Relaxed structures: V2O5

In V2O5, one V atom in 8 was replaced by Ge, Zr or Hf. All runs used one cell of 28 atoms, in which the atoms and the lattice relaxed.

V2O5 (C2/c), relaxed in r2SCAN+rVV10:
{"group": "C2/c", "cell": {"a": 11.83, "b": 4.63, "c": 5.303, "beta": 104.11}, "sites": [["O", "4e", 0, 0.1113, 0.75], ["O", "8f", 0.1086, 0.4365, 0.4782], ["O", "8f", 0.204, 0.0701, 0.1324], ["V", "8f", 0.141, 0.2381, 0.7396]]}

Ge substituting for V in V2O5 (C2/c), 1 in 8, relaxed in r2SCAN:
28
Lattice="5.9796 2.2883 0.0458 -1.2511 4.6478 5.163 -1.2173 -4.5918 5.1204" pbc="T T T"
V 3.93 1.214 1.327
O 5.633 1.793 1.301
O 3.086 2.604 1.919
O 0.697 2.106 2.521
O 4.017 0.237 2.653
O 1.644 -0.262 3.236
V 0.715 1.105 3.838
V 3.503 -1.206 3.879
O 5.048 2.829 3.875
V 3.303 3.454 3.901
O 2.496 -2.611 4.48
O 2.46 2.028 4.49
O 0.098 -2.004 5.087
O 0.078 2.552 5.125
O 3.469 -0.24 5.195
O 3.412 4.353 5.242
O 1.081 0.334 5.814
O 1.045 4.959 5.81
V 0.101 -1.037 6.436
O -1.52 -0.43 6.396
V 2.736 1.238 6.447
V -0.024 3.36 6.561
O 1.891 2.616 7.078
O -0.541 2.12 7.65
O 2.844 0.284 7.763
O 0.481 -0.272 8.365
O -2.131 0.541 8.996
Ge -0.394 1.154 9.223

Ge substituting for V in V2O5 (C2/c), 1 in 8, relaxed in PBEsol:
28
Lattice="5.9765 2.2872 0.0531 -1.2398 4.6344 5.1456 -1.2111 -4.5875 5.1101" pbc="T T T"
V 3.946 1.215 1.315
O 5.633 1.792 1.309
O 3.078 2.602 1.922
O 0.704 2.11 2.527
O 4.023 0.221 2.638
O 1.66 -0.265 3.234
V 0.728 1.103 3.843
V 3.493 -1.202 3.861
O 5.049 2.827 3.874
V 3.321 3.444 3.88
O 2.495 -2.601 4.485
O 2.459 2.024 4.485
O 0.097 -2.014 5.091
O 0.095 2.527 5.118
O 3.467 -0.215 5.176
O 3.412 4.37 5.215
O 1.092 0.329 5.798
O 1.055 4.933 5.807
V 0.121 -1.035 6.437
O -1.512 -0.434 6.387
V 2.759 1.231 6.42
V 0.006 3.351 6.552
O 1.888 2.608 7.066
O -0.537 2.119 7.638
O 2.851 0.26 7.735
O 0.494 -0.284 8.336
O -2.13 0.521 8.969
Ge -0.388 1.137 9.207

Ge substituting for V in V2O5 (C2/c), 1 in 8, relaxed in r2SCAN+rVV10:
28
Lattice="5.9648 2.2809 0.0297 -1.2569 4.6202 5.1287 -1.2281 -4.5763 5.0957" pbc="T T T"
V 3.927 1.21 1.312
O 5.618 1.806 1.281
O 3.067 2.603 1.898
O 0.682 2.081 2.481
O 4.014 0.245 2.646
O 1.643 -0.275 3.215
V 0.705 1.095 3.805
O 5.024 2.797 3.836
V 3.478 -1.206 3.852
V 3.294 3.432 3.868
O 2.474 -2.607 4.448
O 2.44 2.008 4.452
O 0.077 -1.994 5.038
O 0.063 2.542 5.066
O 3.451 -0.244 5.177
O 3.398 4.329 5.213
O 1.066 0.333 5.775
O 1.032 4.931 5.773
V 0.093 -1.031 6.392
O -1.532 -0.417 6.363
V 2.727 1.23 6.404
V -0.031 3.337 6.512
O 1.863 2.61 7.025
O -0.566 2.091 7.585
O 2.825 0.284 7.728
O 0.457 -0.285 8.31
O -2.151 0.509 8.942
Ge -0.423 1.135 9.161

Ge substituting for V in V2O5 (C2/c), 1 in 8, relaxed in HSE06:
28
Lattice="5.9747 2.271 0.0785 -1.2517 4.6897 5.2018 -1.182 -4.5735 5.1138" pbc="T T T"
O 5.63 1.758 1.31
V 3.898 1.211 1.352
O 3.13 2.569 1.962
O 3.996 0.213 2.645
O 0.716 2.15 2.594
O 1.634 -0.229 3.229
V 3.56 -1.214 3.9
O -0.896 0.596 3.852
V 0.704 1.115 3.884
V 3.255 3.493 3.943
O 2.538 -2.611 4.509
O 2.489 2.057 4.528
O 0.134 -1.988 5.159
O 3.506 -0.257 5.174
O 0.088 2.592 5.202
O 3.414 4.348 5.265
O 1.103 0.365 5.829
O 1.05 4.993 5.856
O -1.484 -0.422 6.393
V 0.073 -1.016 6.471
V 2.681 1.245 6.478
V -0.048 3.435 6.591
O 1.941 2.608 7.131
O -0.5 2.225 7.729
O 2.872 0.294 7.757
O 0.527 -0.222 8.405
O -2.076 0.626 9.02
Ge -0.334 1.216 9.271

Zr substituting for V in V2O5 (C2/c), 1 in 8, relaxed in r2SCAN:
28
Lattice="6.0643 2.2782 0.0193 -1.3216 4.7029 5.2857 -1.2252 -4.6546 5.2656" pbc="T T T"
O 5.744 1.736 1.261
V 3.982 1.148 1.378
O 3.204 2.541 1.969
O 0.721 2.083 2.592
O 4.121 0.212 2.715
O 1.669 -0.257 3.352
O -0.93 0.569 3.947
V 0.723 1.131 3.932
V 3.378 -1.174 4.026
V 3.374 3.429 3.973
O 2.509 2.041 4.592
O 2.508 -2.567 4.651
O 0.09 2.63 5.166
O 0.048 -2.037 5.328
O 3.486 -0.206 5.336
O 3.422 4.394 5.278
O 1.079 0.32 5.977
O 1.062 4.943 6.059
V 0.068 -1.036 6.639
V 2.718 1.21 6.626
V -0.062 3.449 6.606
O -1.531 -0.434 6.651
O 1.896 2.581 7.212
O -0.524 2.19 7.694
O 2.866 0.251 7.933
O 0.571 -0.435 8.495
Zr -0.554 1.066 9.348
O 3.606 2.793 9.252

Zr substituting for V in V2O5 (C2/c), 1 in 8, relaxed in PBEsol:
28
Lattice="6.0537 2.2747 0.0266 -1.3098 4.6878 5.2617 -1.2174 -4.6454 5.246" pbc="T T T"
O 5.736 1.732 1.268
V 3.987 1.151 1.362
O 3.188 2.54 1.966
O 0.729 2.094 2.593
O 4.117 0.196 2.695
O 1.678 -0.256 3.334
O -0.924 0.57 3.931
V 0.735 1.131 3.932
V 3.372 -1.175 3.999
V 3.383 3.423 3.95
O 2.5 -2.559 4.647
O 2.504 2.038 4.58
O 0.106 2.6 5.16
O 0.053 -2.055 5.316
O 3.481 -0.183 5.303
O 3.42 4.408 5.252
O 1.088 0.315 5.948
O 1.07 4.923 6.04
V 0.083 -1.039 6.623
O -1.526 -0.442 6.624
V 2.732 1.207 6.591
V -0.036 3.443 6.593
O 1.891 2.575 7.192
O -0.514 2.19 7.69
O 2.867 0.228 7.893
O 0.583 -0.434 8.461
O 3.61 2.769 9.219
Zr -0.545 1.051 9.319

Zr substituting for V in V2O5 (C2/c), 1 in 8, relaxed in r2SCAN+rVV10:
28
Lattice="6.0493 2.272 -0.0073 -1.3341 4.6709 5.2417 -1.2471 -4.6367 5.2314" pbc="T T T"
O 5.723 1.756 1.234
V 3.975 1.151 1.355
O 3.171 2.547 1.932
O 0.705 2.057 2.542
O 4.115 0.226 2.7
O 1.656 -0.274 3.306
O -0.94 0.544 3.918
V 0.711 1.122 3.889
V 3.363 3.406 3.93
V 3.343 -1.18 3.984
O 2.485 2.015 4.544
O 2.469 -2.567 4.608
O 0.07 2.627 5.092
O 3.406 4.365 5.243
O 0.012 -2.021 5.253
O 3.456 -0.215 5.301
O 1.056 0.32 5.916
O 1.042 4.919 6.004
V -0.082 3.427 6.547
V 0.058 -1.033 6.572
O -1.551 -0.422 6.613
V 2.706 1.212 6.569
O 1.855 2.579 7.145
O -0.563 2.151 7.602
O 2.835 0.252 7.878
O 0.541 -0.446 8.427
O 3.547 2.735 9.163
Zr -0.608 1.035 9.256

Zr substituting for V in V2O5 (C2/c), 1 in 8, relaxed in HSE06:
28
Lattice="6.0604 2.2645 0.0707 -1.3047 4.7507 5.3447 -1.1774 -4.6329 5.271" pbc="T T T"
O 5.746 1.69 1.3
V 3.966 1.141 1.417
O 3.262 2.5 2.036
O 4.1 0.178 2.719
O 0.747 2.127 2.678
O 1.677 -0.203 3.414
O -0.901 0.622 3.975
V 0.729 1.147 3.988
V 3.367 3.465 4.033
V 3.449 -1.154 4.076
O 2.569 -2.547 4.693
O 2.541 2.085 4.652
O 0.102 2.656 5.268
O 3.435 4.411 5.31
O 0.108 -2.015 5.425
O 3.533 -0.193 5.353
O 1.108 0.355 6.023
O 1.077 4.979 6.132
V 0.062 -1.008 6.703
O -1.486 -0.418 6.665
V 2.695 1.217 6.673
V -0.053 3.501 6.658
O 1.963 2.578 7.286
O -0.454 2.291 7.809
O 2.899 0.268 7.955
O 0.618 -0.375 8.554
Zr -0.45 1.153 9.444
O 3.688 2.901 9.368

Hf substituting for V in V2O5 (C2/c), 1 in 8, relaxed in r2SCAN:
28
Lattice="6.0595 2.2834 0.0264 -1.3068 4.6939 5.273 -1.222 -4.6547 5.2583" pbc="T T T"
O 5.735 1.744 1.272
V 3.982 1.154 1.377
O 3.193 2.548 1.963
O 0.722 2.081 2.589
O 4.116 0.213 2.713
O 1.671 -0.26 3.345
O -0.928 0.56 3.934
V 0.726 1.126 3.925
V 3.4 -1.18 4.017
V 3.374 3.428 3.966
O 2.517 -2.573 4.639
O 2.511 2.037 4.583
O 0.097 2.613 5.168
O 0.058 -2.039 5.319
O 3.491 -0.209 5.327
O 3.429 4.389 5.274
O 1.082 0.317 5.971
O 1.07 4.939 6.039
V 0.081 -1.033 6.631
O -1.525 -0.439 6.63
V 2.735 1.21 6.617
V -0.051 3.435 6.606
O 1.906 2.58 7.206
O -0.521 2.182 7.691
O 2.871 0.249 7.921
O 0.565 -0.426 8.493
O 3.643 2.792 9.239
Hf -0.52 1.078 9.354
